Relaxed structures: AlGa2Sb3Te9

In a sheet of AlGa2Sb3Te9, every Te atom was replaced by S or Se. Each began in the structure of AlGa2Sb3Te9, and the atoms and the in-plane lattice relaxed within its symmetry.

A sheet of AlGa2Sb3S9, unstable to distortion according to a learned potential, relaxed in PBEsol (VASP):
15
Lattice="0 6.3705 0 -5.517 -3.1852 0 0 0 19.0902" pbc="T T F"
S -3.678 -2.123 6.472
S -1.839 1.062 6.511
S 0 4.247 6.472
Sb -5.511 -1.058 8.003
Sb -3.684 2.127 8.003
Sb -1.839 5.301 8.003
S -3.642 0.021 9.865
S -0.036 0.021 9.865
S -1.839 3.143 9.865
Al -1.839 1.062 11.312
Ga -3.678 -2.123 11.547
Ga 0 4.247 11.547
S -1.839 -1.011 12.537
S -3.634 2.098 12.537
S -0.044 2.098 12.537

A sheet of AlGa2Sb3Se9, unstable to distortion according to a learned potential, relaxed in PBEsol (VASP):
15
Lattice="0 6.6466 0 -5.7561 -3.3233 0 0 0 19.4219" pbc="T T F"
Se -3.837 -2.216 6.47
Se -1.919 1.108 6.494
Se 0 4.431 6.47
Sb -5.755 -1.107 8.096
Sb -3.839 2.216 8.096
Sb -1.919 5.537 8.096
Se -3.815 0.013 10.035
Se -0.022 0.013 10.035
Se -1.919 3.298 10.035
Al -1.919 1.108 11.565
Ga -3.837 -2.216 11.786
Ga 0 4.431 11.786
Se -1.919 -1.053 12.902
Se -3.79 2.188 12.902
Se -0.047 2.188 12.902
